Relaxed structures: SrAs3

The amount of Ge in SrAs3 was varied, by putting it in place of one As atom (6-fold site) in cells of 64, 32 and 16 atoms. In each cell the atoms and the lattice relaxed.

SrAs3 (C2/m), relaxed in r2SCAN+SOC (our DFT code):
{"group": "C2/m", "cell": {"a": 9.653, "b": 7.72, "c": 5.937, "beta": 112.79}, "sites": [["As", "4i", 0.0027, 0.5, 0.2108], ["As", "8j", 0.139, 0.234, 0.8067], ["Sr", "4i", 0.1636, 0, 0.3356]]}

SrAs3 (C2/m), relaxed in rMS-RPBEl (VASP):
{"group": "C2/m", "cell": {"a": 9.792, "b": 7.777, "c": 5.981, "beta": 113.07}, "sites": [["As", "4i", 0.002, 0.5, 0.2104], ["As", "8j", 0.1382, 0.2338, 0.8072], ["Sr", "4i", 0.1646, 0, 0.3328]]}

SrAs3 (C2/m), relaxed in HSE06 (our DFT code):
{"group": "C2/m", "cell": {"a": 9.649, "b": 7.714, "c": 5.92, "beta": 112.99}, "sites": [["As", "4i", 0.0025, 0.5, 0.21], ["As", "8j", 0.1384, 0.2342, 0.8065], ["Sr", "4i", 0.1636, 0, 0.3339]]}

Ge substituting for As (6-fold site) in SrAs3 (C2/m), 2.08% Ge, relaxed in r2SCAN (our DFT code):
64
Lattice="-5.076 0.0184 -10.9546 9.6715 -7.6903 0.0132 -9.6751 -7.6947 0.0145" pbc="T T T"
As -2.036 -13.32 -9.881
As -2.029 -9.724 -9.882
As -6.862 -9.469 -9.886
As 2.799 -9.468 -9.879
As -6.866 -5.874 -9.893
As 2.814 -5.877 -9.886
As -2.032 -5.628 -9.887
As -2.03 -2.037 -9.889
As -5.533 -11.519 -9.779
As -10.371 -7.682 -9.775
As -0.695 -7.673 -9.789
As -5.536 -3.823 -9.801
Sr 0.563 -11.528 -9.089
Sr -4.267 -7.677 -9.098
Sr 5.414 -7.67 -9.084
Sr 0.573 -3.819 -9.11
Sr -3.355 -11.529 -7.288
Sr -8.184 -7.65 -7.3
Sr 1.479 -7.653 -7.296
Sr -3.362 -3.818 -7.32
As -6.935 -11.518 -6.596
As -11.748 -7.733 -6.633
As -2.081 -7.677 -6.614
As -6.922 -3.834 -6.623
Ge -0.7 -2.103 -6.574
As -0.779 -13.316 -6.501
As -0.745 -9.731 -6.517
As -5.59 -9.472 -6.502
As 4.072 -9.468 -6.509
As -5.579 -5.879 -6.528
As 4.083 -5.867 -6.513
As -0.769 -5.594 -6.5
As -4.354 -13.333 -4.378
As -4.314 -9.74 -4.407
As -9.193 -9.476 -4.425
As 0.493 -9.493 -4.402
As -9.159 -5.896 -4.437
As 0.513 -5.865 -4.415
As -4.351 -5.645 -4.402
As -4.325 -2.034 -4.428
As 1.847 -11.531 -4.305
As -2.995 -7.682 -4.311
As 6.685 -7.671 -4.341
As 1.852 -3.805 -4.298
Sr -1.735 -11.559 -3.618
Sr -6.577 -7.723 -3.613
Sr 3.101 -7.69 -3.621
Sr -1.742 -3.846 -3.627
Sr -5.642 -11.545 -1.808
Sr -10.471 -7.708 -1.843
Sr -0.809 -7.688 -1.827
Sr -5.645 -3.848 -1.832
As 0.462 -3.838 -1.152
As 0.455 -11.542 -1.133
As -4.383 -7.7 -1.135
As 5.297 -7.693 -1.142
As -7.881 -5.897 -1.053
As -3.044 -2.05 -1.052
As -3.037 -13.345 -1.029
As -3.039 -9.741 -1.042
As -7.872 -9.488 -1.034
As 1.789 -9.491 -1.036
As 1.789 -5.893 -1.043
As -3.051 -5.65 -1.047

Ge substituting for As (6-fold site) in SrAs3 (C2/m), 2.08% Ge, relaxed in PBEsol (our DFT code):
64
Lattice="-5.0586 0.0092 -10.7171 9.5862 -7.5511 0.0309 -9.5893 -7.555 -0.0164" pbc="T T T"
As -2.037 -13.046 -9.651
As -6.825 -9.26 -9.666
As -6.829 -5.822 -9.668
As -2.037 -9.604 -9.649
As 2.752 -9.257 -9.632
As 2.771 -5.831 -9.642
As -2.036 -5.49 -9.65
As -2.032 -2.06 -9.643
As -5.486 -11.32 -9.534
As -10.278 -7.558 -9.535
As -0.692 -7.547 -9.528
As -5.49 -3.762 -9.548
Sr -9.015 -11.327 -8.96
Sr 0.555 -11.325 -8.915
Sr -4.232 -7.546 -8.932
Sr 5.364 -7.542 -8.897
Sr -3.364 -11.333 -7.115
Sr -8.142 -7.519 -7.141
Sr 1.421 -7.525 -7.105
Sr -3.378 -3.762 -7.134
As -11.679 -7.601 -6.562
As -6.92 -11.308 -6.517
As -2.101 -7.537 -6.523
As -6.901 -3.77 -6.537
Ge -0.703 -2.116 -6.456
As -0.783 -13.042 -6.386
As -0.766 -9.608 -6.394
As -5.557 -9.261 -6.398
As 4.019 -9.257 -6.378
As -5.553 -5.826 -6.414
As 4.017 -5.81 -6.378
As -0.779 -5.439 -6.38
As -4.319 -13.049 -4.287
As -4.287 -9.607 -4.305
As -9.126 -9.261 -4.34
As 0.483 -9.277 -4.294
As -9.087 -5.835 -4.339
As 0.496 -5.799 -4.298
As -4.32 -5.498 -4.298
As -4.291 -2.042 -4.32
As 1.844 -11.324 -4.165
As -2.955 -7.542 -4.185
As 6.643 -7.534 -4.189
As 1.845 -3.734 -4.153
Sr -1.708 -11.346 -3.572
Sr -6.508 -7.58 -3.579
Sr 3.083 -7.55 -3.565
Sr -1.719 -3.78 -3.56
Sr -5.615 -11.337 -1.768
Sr -10.402 -7.569 -1.805
Sr -0.825 -7.549 -1.772
Sr -5.62 -3.777 -1.783
As 0.424 -11.331 -1.158
As -4.372 -7.563 -1.169
As 5.22 -7.554 -1.154
As 0.434 -3.766 -1.17
As -3.016 -9.61 -1.055
As -7.801 -9.272 -1.053
As -7.816 -5.834 -1.07
As -3.031 -5.505 -1.055
As -3.023 -2.058 -1.052
As -3.015 -13.061 -1.046
As 1.767 -9.272 -1.035
As 1.768 -5.83 -1.038

Ge substituting for As (6-fold site) in SrAs3 (C2/m), 4.17% Ge, relaxed in r2SCAN (our DFT code):
32
Lattice="2.3037 7.6907 -5.5065 -2.2955 7.6464 5.447 9.6927 0.0052 0.0059" pbc="T T T"
As 6.702 7.687 -4.343
Sr 3.128 7.681 -3.651
Sr 4.02 3.849 -1.856
Sr 8.893 7.714 -1.861
Sr 4.043 11.509 -1.87
As 10.138 3.849 -1.154
As 5.31 7.623 -1.189
As 10.157 11.522 -1.192
As 1.798 1.803 -1.06
Ge 6.697 5.563 -1.12
As 1.784 5.894 -1.056
As 1.802 9.472 -1.093
As 6.617 9.722 -1.074
As 6.663 13.301 -1.104
As 1.809 13.563 -1.097
As 6.631 2.082 -1.039
As 7.912 1.808 1.043
As 3.075 5.62 1.024
As 7.868 5.886 1.015
As 7.917 9.455 0.997
As 3.016 9.704 1.038
As 3.068 13.283 1.005
As 7.897 13.549 1.01
As 3.045 2.039 1.053
As 4.396 7.685 1.101
As -0.443 11.51 1.103
As -0.443 3.862 1.151
Sr 5.648 3.814 1.841
Sr 0.803 7.626 1.825
Sr 5.658 11.483 1.791
Sr 6.593 7.669 3.602
As 3.01 7.651 4.302

Ge substituting for As (6-fold site) in SrAs3 (C2/m), 4.17% Ge, relaxed in PBEsol (our DFT code):
32
Lattice="2.2724 7.5444 -5.3648 -2.2653 7.5195 5.3325 9.6067 0.0044 0.024" pbc="T T T"
As 6.66 7.538 -4.175
Sr 3.109 7.541 -3.58
Sr 3.956 3.774 -1.774
Sr 8.798 7.571 -1.772
Sr 3.983 11.294 -1.777
As 5.237 7.478 -1.182
As 10.04 11.316 -1.167
As 10.015 3.788 -1.146
Ge 6.641 5.417 -1.098
As 1.775 9.257 -1.065
As 6.591 13.017 -1.06
As 1.793 13.36 -1.064
As 1.768 1.728 -1.046
As 6.566 2.098 -1.025
As 1.767 5.832 -1.041
As 6.559 9.579 -1.043
As 3.051 5.478 1.038
As 7.798 5.829 1.035
As 7.853 9.24 1.028
As 3.044 13.003 1.037
As 7.833 13.353 1.04
As 7.843 1.741 1.055
As 3.026 2.045 1.055
As 4.385 7.546 1.142
As 3 9.578 1.054
As -0.414 11.305 1.142
As -0.416 3.801 1.173
Sr 5.638 11.276 1.745
Sr 5.617 3.748 1.803
Sr 0.82 7.499 1.776
Sr 6.515 7.536 3.575
As 2.967 7.527 4.18

Ge substituting for As (6-fold site) in SrAs3 (C2/m), 8.33% Ge, relaxed in r2SCAN (our DFT code):
16
Lattice="2.5527 -3.8465 5.5161 2.5651 3.781 5.4638 -9.729 -0.0156 -0.0106" pbc="T T T"
As -5.307 0.01 1.167
Sr 0.802 -0.05 1.88
Sr -3.098 0.028 3.645
As -6.716 -0.071 4.323
Ge -5.302 -2.122 4.389
As -0.486 1.761 4.422
As -5.388 2.045 4.447
As -0.524 -1.804 4.47
As 0.801 -2.085 6.529
As -4.162 -1.833 6.526
As -4.09 1.73 6.506
As 2.106 -0.011 6.619
As 0.715 1.994 6.559
Sr -1.5 -0.099 7.336
Sr -5.439 -0.073 9.101
As 0.698 -0.068 9.834

Ge substituting for As (6-fold site) in SrAs3 (C2/m), 8.33% Ge, relaxed in PBEsol (our DFT code):
16
Lattice="2.5384 -3.7624 5.3896 2.5488 3.7291 5.3609 -9.6347 -0.013 -0.0272" pbc="T T T"
As -5.23 0.015 1.183
Sr 0.818 -0.037 1.822
Sr -3.084 0.03 3.586
As -6.658 -0.05 4.173
Ge -5.251 -2.117 4.254
As -0.508 -1.725 4.341
As -0.489 1.701 4.316
As -5.32 2.069 4.328
As 0.807 -2.068 6.403
As -4.104 -1.736 6.387
As -4.039 1.679 6.394
As 0.724 2.024 6.438
As 2.126 0.011 6.518
Sr -1.453 -0.077 7.139
Sr -5.388 -0.055 8.921
As 0.669 -0.034 9.582

Ge substituting for As (6-fold site) in SrAs3 (C2/m), 8.33% Ge, relaxed in LDA (GPAW):
16
Lattice="2.5152 -3.7262 5.3329 2.5254 3.6979 5.3078 -9.5369 -0.0128 -0.0314" pbc="T T T"
As -5.17 0.015 1.178
Sr 0.81 -0.037 1.805
Sr -3.051 0.031 3.547
As -6.594 -0.048 4.118
Ge -5.194 -2.1 4.2
As -0.499 -1.7 4.287
As -0.48 1.679 4.264
As -5.262 2.062 4.275
As 0.8 -2.056 6.343
As -4.062 -1.709 6.323
As -3.996 1.657 6.333
As 0.717 2.017 6.378
As 2.115 0.013 6.461
Sr -1.436 -0.075 7.062
Sr -5.326 -0.049 8.826
As 0.658 -0.03 9.473

Ge substituting for As (6-fold site) in SrAs3 (C2/m), 8.33% Ge, relaxed in r2SCAN+SOC (our DFT code):
16
Lattice="2.552 -3.8468 5.5184 2.5647 3.7783 5.4639 -9.7299 -0.0159 -0.0091" pbc="T T T"
As -5.307 0.01 1.167
Sr 0.802 -0.05 1.88
Sr -3.097 0.027 3.646
As -6.719 -0.077 4.327
Ge -5.299 -2.123 4.391
As -0.486 1.759 4.423
As -5.39 2.041 4.448
As -0.526 -1.804 4.473
As 0.8 -2.087 6.531
As -4.165 -1.835 6.531
As -4.092 1.727 6.507
As 2.105 -0.013 6.621
As 0.715 1.992 6.56
Sr -1.5 -0.1 7.338
Sr -5.442 -0.074 9.105
As 0.696 -0.07 9.837

Ge substituting for As (6-fold site) in SrAs3 (C2/m), 8.33% Ge, relaxed in rMS-RPBEl (VASP):
16
Lattice="2.5839 -3.8647 5.5438 2.5991 3.8087 5.4969 -9.8654 -0.019 -0.0049" pbc="T T T"
As -5.388 0.005 1.182
Sr 0.826 -0.048 1.877
Sr -3.157 0.032 3.682
As -6.797 -0.072 4.35
Ge -5.377 -2.143 4.42
As -0.547 -1.809 4.497
As -0.509 1.77 4.453
As -5.472 2.068 4.48
As -4.147 1.74 6.549
As 0.816 -2.096 6.557
As -4.214 -1.836 6.565
As 2.127 -0.007 6.649
As 0.731 2.016 6.591
Sr -1.508 -0.09 7.364
Sr -5.541 -0.071 9.173
As 0.7 -0.059 9.897

Ge substituting for As (6-fold site) in SrAs3 (C2/m), 8.33% Ge, relaxed in HSE06 (our DFT code):
16
Lattice="2.5469 -3.8322 5.4918 2.5633 3.7691 5.4394 -9.7341 -0.0205 -0.0015" pbc="T T T"
As -5.31 0.005 1.168
Sr 0.802 -0.054 1.868
Sr -3.099 0.032 3.638
As -6.726 -0.072 4.314
Ge -5.305 -2.122 4.369
As -0.496 1.752 4.405
As -5.397 2.04 4.435
As -0.536 -1.795 4.455
As 0.803 -2.081 6.5
As -4.171 -1.828 6.507
As -4.094 1.717 6.485
As 0.714 1.992 6.533
As 2.099 -0.01 6.591
Sr -1.499 -0.099 7.297
Sr -5.463 -0.08 9.077
As 0.686 -0.065 9.797
